Crystal record: Ca6CrSO7 (F-43m)

Ca6CrSO7 was modelled from Ca6VO8 (Fm-3m) by replacing 12.5% of the O by S in an ordered pattern, then replacing V by Cr.

Our DFT code relaxed the cell in r2SCAN, with our DFT code's soft PAW datasets, plane waves to 500 eV, Gaussian smearing of 0.1 eV. A copy was also relaxed with PBEsol (our DFT code) and the machine-learned potential CHGNet 0.3.0.

Computing times, on virtual CPUs of a shared AMD EPYC server
Method | k-points | One run
r2SCAN (our DFT code) | 6×6×6 | 2.1 min on 1 CPU
r2SCAN (VASP) | 6×6×6 | not given
PBEsol (our DFT code) | 6×6×6 | 86 s on 1 CPU
MS-PBEl (VASP) | 6×6×6 | not given
CHGNet 0.3.0 | n/a | under 1 s on 1 CPU
One run is the wall time to compute the 15-atom cell from scratch, at fixed geometry with those k-points, plus any analysis of its bands, orbitals and charges, which differs between methods.

The formation energy's elemental references include the S8 molecule. The spins were started parallel, and another order may lie lower.

The crystal is cubic (F-43m). Its primitive cell in extended XYZ format, in Å:
15
Lattice="0 4.8424 4.8424 4.8424 0 4.8424 4.8424 4.8424 0" pbc="T T T"
S 2.421 2.421 2.421
O 7.264 7.264 7.264
O 2.009 4.842 4.842
O 7.676 4.842 4.842
O 4.842 2.009 4.842
O 4.842 7.676 4.842
O 4.842 4.842 2.009
O 4.842 4.842 7.676
Ca 9.571 7.264 7.264
Ca 7.264 4.956 7.264
Ca 4.956 7.264 7.264
Ca 7.264 9.571 7.264
Ca 7.264 7.264 4.956
Ca 7.264 7.264 9.571
Cr 0 0 0

Property | Method and value
Formation energy (eV/atom) | r2SCAN gives −2.726, PBEsol gives −2.551
Spin moment per atom (μB) | r2SCAN gives 0.13, PBEsol gives 0.13
Volume per atom (Å³) | r2SCAN gives 15.14, PBEsol gives 14.84, CHGNet 0.3.0 gives 15.71
Bulk modulus (GPa) | PBEsol gives 100, CHGNet 0.3.0 gives 76

It has no band gap in r2SCAN, and the states at the Fermi level are mainly Cr d and O p. The hybrid HSE06 in our DFT code has no result, as its electronic state failed the program's own checks. The hybrid HSE06 in the program VASP has no result, as it failed a test of convergence.

At 0 K, PBEsol finds no imaginary vibration at the zone centre.